Relaxed structures: HfS

Biaxial strain was applied to HfS in the (001) plane. Positive strain is tensile. The atoms and the rest of the lattice relaxed, so that the only stress is the imposed one.

HfS (I41md), relaxed in BEEF-vdW (VASP):
{"group": "I4_1md", "cell": {"a": 3.41, "c": 11.857}, "sites": [["Hf", "4a", 0, 0, 0.0004], ["S", "4a", 0, 0, 0.5836]]}

HfS (I41md), relaxed in r2SCAN+SOC (our DFT code):
{"group": "I4_1md", "cell": {"a": 3.396, "c": 11.844}, "sites": [["Hf", "4a", 0, 0, 0.0003], ["S", "4a", 0, 0, 0.5837]]}

HfS (I41md), relaxed in HISS (our DFT code):
{"group": "I4_1md", "cell": {"a": 3.387, "c": 11.786}, "sites": [["Hf", "4a", 0, 0, 0.0004], ["S", "4a", 0, 0, 0.5836]]}

HfS (I41md), relaxed in AM05 (SIESTA):
{"group": "I4_1md", "cell": {"a": 3.361, "c": 11.717}, "sites": [["Hf", "4a", 0, 0, 0.0003], ["S", "4a", 0, 0, 0.5837]]}

HfS (I41md), -1% biaxial strain in the (001) plane, relaxed in r2SCAN (our DFT code):
{"group": "I4_1md", "cell": {"a": 3.364, "c": 11.938}, "sites": [["Hf", "4a", 0, 0, 0], ["S", "4a", 0, 0, 0.584]]}

HfS (I41md), -1% biaxial strain in the (001) plane, relaxed in PBEsol (our DFT code):
{"group": "I4_1md", "cell": {"a": 3.333, "c": 11.831}, "sites": [["Hf", "4a", 0, 0, 0.9999], ["S", "4a", 0, 0, 0.5841]]}

HfS (I41md), -1% biaxial strain in the (001) plane, relaxed in BEEF-vdW (VASP):
{"group": "I4_1md", "cell": {"a": 3.376, "c": 11.949}, "sites": [["Hf", "4a", 0, 0, 0], ["S", "4a", 0, 0, 0.584]]}

HfS (I41md), -1% biaxial strain in the (001) plane, relaxed in r2SCAN+SOC (our DFT code):
{"group": "I4_1md", "cell": {"a": 3.362, "c": 11.932}, "sites": [["Hf", "4a", 0, 0, 0], ["S", "4a", 0, 0, 0.584]]}

HfS (I41md), -1% biaxial strain in the (001) plane, relaxed in HSE06 (our DFT code):
{"group": "I4_1md", "cell": {"a": 3.359, "c": 11.905}, "sites": [["Hf", "4a", 0, 0, 0], ["S", "4a", 0, 0, 0.584]]}

HfS (I41md), -1% biaxial strain in the (001) plane, relaxed in HISS (our DFT code):
{"group": "I4_1md", "cell": {"a": 3.353, "c": 11.87}, "sites": [["Hf", "4a", 0, 0, 0.0001], ["S", "4a", 0, 0, 0.5839]]}

HfS (I41md), -2% biaxial strain in the (001) plane, relaxed in r2SCAN (our DFT code):
{"group": "I4_1md", "cell": {"a": 3.33, "c": 12.03}, "sites": [["Hf", "4a", 0, 0, 0.9996], ["S", "4a", 0, 0, 0.5844]]}

HfS (I41md), -2% biaxial strain in the (001) plane, relaxed in PBEsol (our DFT code):
{"group": "I4_1md", "cell": {"a": 3.299, "c": 11.929}, "sites": [["Hf", "4a", 0, 0, 0.9994], ["S", "4a", 0, 0, 0.5846]]}

HfS (I41md), -2% biaxial strain in the (001) plane, relaxed in BEEF-vdW (VASP):
{"group": "I4_1md", "cell": {"a": 3.342, "c": 12.045}, "sites": [["Hf", "4a", 0, 0, 0.9996], ["S", "4a", 0, 0, 0.5844]]}

HfS (I41md), -2% biaxial strain in the (001) plane, relaxed in r2SCAN+SOC (our DFT code):
{"group": "I4_1md", "cell": {"a": 3.328, "c": 12.024}, "sites": [["Hf", "4a", 0, 0, 0.9996], ["S", "4a", 0, 0, 0.5844]]}

HfS (I41md), -2% biaxial strain in the (001) plane, relaxed in HSE06 (our DFT code):
{"group": "I4_1md", "cell": {"a": 3.325, "c": 11.996}, "sites": [["Hf", "4a", 0, 0, 0.9996], ["S", "4a", 0, 0, 0.5844]]}

HfS (I41md), -2% biaxial strain in the (001) plane, relaxed in HISS (our DFT code):
{"group": "I4_1md", "cell": {"a": 3.319, "c": 11.958}, "sites": [["Hf", "4a", 0, 0, 0.9997], ["S", "4a", 0, 0, 0.5843]]}

HfS (I41md), -3% biaxial strain in the (001) plane, relaxed in r2SCAN (our DFT code):
{"group": "I4_1md", "cell": {"a": 3.296, "c": 12.126}, "sites": [["Hf", "4a", 0, 0, 0.9991], ["S", "4a", 0, 0, 0.5849]]}

HfS (I41md), -3% biaxial strain in the (001) plane, relaxed in PBEsol (our DFT code):
{"group": "I4_1md", "cell": {"a": 3.266, "c": 12.032}, "sites": [["Hf", "4a", 0, 0, 0.999], ["S", "4a", 0, 0, 0.585]]}

HfS (I41md), -3% biaxial strain in the (001) plane, relaxed in BEEF-vdW (VASP):
{"group": "I4_1md", "cell": {"a": 3.308, "c": 12.147}, "sites": [["Hf", "4a", 0, 0, 0.9991], ["S", "4a", 0, 0, 0.5849]]}

HfS (I41md), -3% biaxial strain in the (001) plane, relaxed in LDA (GPAW):
{"group": "I4_1md", "cell": {"a": 3.243, "c": 11.968}, "sites": [["Hf", "4a", 0, 0, 0.9989], ["S", "4a", 0, 0, 0.5851]]}

HfS (I41md), -3% biaxial strain in the (001) plane, relaxed in r2SCAN+SOC (our DFT code):
{"group": "I4_1md", "cell": {"a": 3.294, "c": 12.12}, "sites": [["Hf", "4a", 0, 0, 0.9991], ["S", "4a", 0, 0, 0.5849]]}

HfS (I41md), -3% biaxial strain in the (001) plane, relaxed in HSE06 (our DFT code):
{"group": "I4_1md", "cell": {"a": 3.291, "c": 12.092}, "sites": [["Hf", "4a", 0, 0, 0.9992], ["S", "4a", 0, 0, 0.5848]]}

HfS (I41md), -3% biaxial strain in the (001) plane, relaxed in HISS (our DFT code):
{"group": "I4_1md", "cell": {"a": 3.285, "c": 12.051}, "sites": [["Hf", "4a", 0, 0, 0.9993], ["S", "4a", 0, 0, 0.5847]]}

HfS (I41md), -3% biaxial strain in the (001) plane, relaxed in AM05 (SIESTA):
{"group": "I4_1md", "cell": {"a": 3.26, "c": 12.019}, "sites": [["Hf", "4a", 0, 0, 0.9989], ["S", "4a", 0, 0, 0.5851]]}

HfS (I41md), -3% biaxial strain in the (001) plane, other dimensions held, relaxed in r2SCAN (our DFT code):
{"group": "I4_1md", "cell": {"a": 3.296, "c": 11.85}, "sites": [["Hf", "4a", 0, 0, 0.9996], ["S", "4a", 0, 0, 0.5845]]}

HfS (I41md), -3% biaxial strain in the (001) plane, other dimensions held, relaxed in PBEsol (our DFT code):
{"group": "I4_1md", "cell": {"a": 3.266, "c": 11.738}, "sites": [["Hf", "4a", 0, 0, 0.9995], ["S", "4a", 0, 0, 0.5845]]}

HfS (I41md), -3% biaxial strain in the (001) plane, other dimensions held, relaxed in BEEF-vdW (VASP):
{"group": "I4_1md", "cell": {"a": 3.308, "c": 11.857}, "sites": [["Hf", "4a", 0, 0, 0.9996], ["S", "4a", 0, 0, 0.5844]]}

HfS (I41md), -3% biaxial strain in the (001) plane, other dimensions held, relaxed in r2SCAN+SOC (our DFT code):
{"group": "I4_1md", "cell": {"a": 3.294, "c": 11.844}, "sites": [["Hf", "4a", 0, 0, 0.9995], ["S", "4a", 0, 0, 0.5845]]}

HfS (I41md), -3% biaxial strain in the (001) plane, other dimensions held, relaxed in HSE06 (our DFT code):
{"group": "I4_1md", "cell": {"a": 3.291, "c": 11.819}, "sites": [["Hf", "4a", 0, 0, 0.9996], ["S", "4a", 0, 0, 0.5844]]}

HfS (I41md), -3% biaxial strain in the (001) plane, other dimensions held, relaxed in HISS (our DFT code):
{"group": "I4_1md", "cell": {"a": 3.285, "c": 11.788}, "sites": [["Hf", "4a", 0, 0, 0.9996], ["S", "4a", 0, 0, 0.5844]]}
